Magnetic moments of Na4V5O12 (P-3)

The starting structure is that of Na4Ti5O12 (P-3), with Ti replaced by V.

Method
VASP relaxed the atoms and the lattice in PBE+U, with PBE PAW potentials (O, Na_pv, V_pv), a 520 eV cutoff, Gaussian smearing of 0.05 eV, U = 3.25 eV on V d and 5×5×3 k-points along the computed cell's own vectors. r2SCAN was run once at that geometry, with no U, from the same starting spins. The spins are collinear and spin–orbit coupling is left out, so no moment has an orbital part. An atom's moment is the part within a sphere round it, so the atoms' moments needn't add up to the cell's. In a test, such moments on V to Ni lay typically 0.2 to 0.4 μB from measured ordered moments. In a test, a search of spin orders like the one below ended with antiparallel spins for three in four known antiferromagnets, and with parallel ones for seven in eight ferromagnets.

Computing times, on virtual CPUs of a shared server
Method | k-points | Work | Runs | Total CPU time
PBE+U (VASP) | 5×5×3 | 1 cell of 21 atoms, relaxed | 11 | 9.5 h
r2SCAN (VASP) | 5×5×3 | 1 cell of 21 atoms, fixed geometry | 1 | 43 min
A total includes any relaxation, mostly from another method's geometry, and further runs for band edges, spin states, other properties or references, whose cells and meshes can differ.

A machine-learned potential finds that the relaxed structure, once disturbed, distorts and gains about 7 meV per atom or more. In a metal, r2SCAN tends to overstate moments. The PBE+U formation energy is against the pure elements, each relaxed by the same method but with no U on V. It includes the fitted corrections of Wang et al. (2021) that the Materials Project uses: −0.687 eV for each O and −1.700 eV for each V. In a test on known compounds, such values lay typically 0.05 eV per atom from measured enthalpies, and over 0.18 in one case of ten. It doesn't show whether the crystal is stable against other compounds.

Structure
The crystal is trigonal, P-3 (No. 147), with a = 5.366 Å, c = 9.550 Å. These and the sites are of the conventional cell, and the computed one has 21 atoms.

Element | Site | Position | Spin moment in PBE+U (μB) | Spin moment in r2SCAN (μB)
O | 6g | 0.0186, 0.5846, 0.1207 | −0.04 | −0.04
O | 6g | 0.1026, 0.3383, 0.3744 | −0.07 | −0.06
Na | 2d | 2/3, 1/3, 0.3870 | 0.00 | 0.00
Na | 2c | 0, 0, 0.1835 | 0.00 | 0.00
V | 2d | 2/3, 1/3, 0.0185 | 1.09 | 1.14
V | 1b | 0, 0, 1/2 | 1.79 | 1.73
V | 2d | 1/3, 2/3, 0.2851 | 0.74 | 0.66

Results
Net spin moment of the 21-atom cell: PBE+U gives 5.00 μB, r2SCAN gives 5.00 μB
Formation energy: PBE+U gives −2.342 eV/atom
Volume: PBE+U gives 11.34 Å³ per atom

In PBE+U the state given has parallel spins, and no gap or one of under 0.1 eV. Its spins started with sizes of 3 μB on V. The crystal was first relaxed from a start with parallel spins, and two other patterns of signs were then tried at that geometry. The first state is the one given. The nearest other had antiparallel spins that don't cancel, with a net moment of 3.00 μB for this cell, and lay 7 meV per atom of V above it. So small a difference leaves the true order open. The relaxation kept the symmetry of the atoms and their starting spins. Any distortions of under 0.02 Å were then averaged out.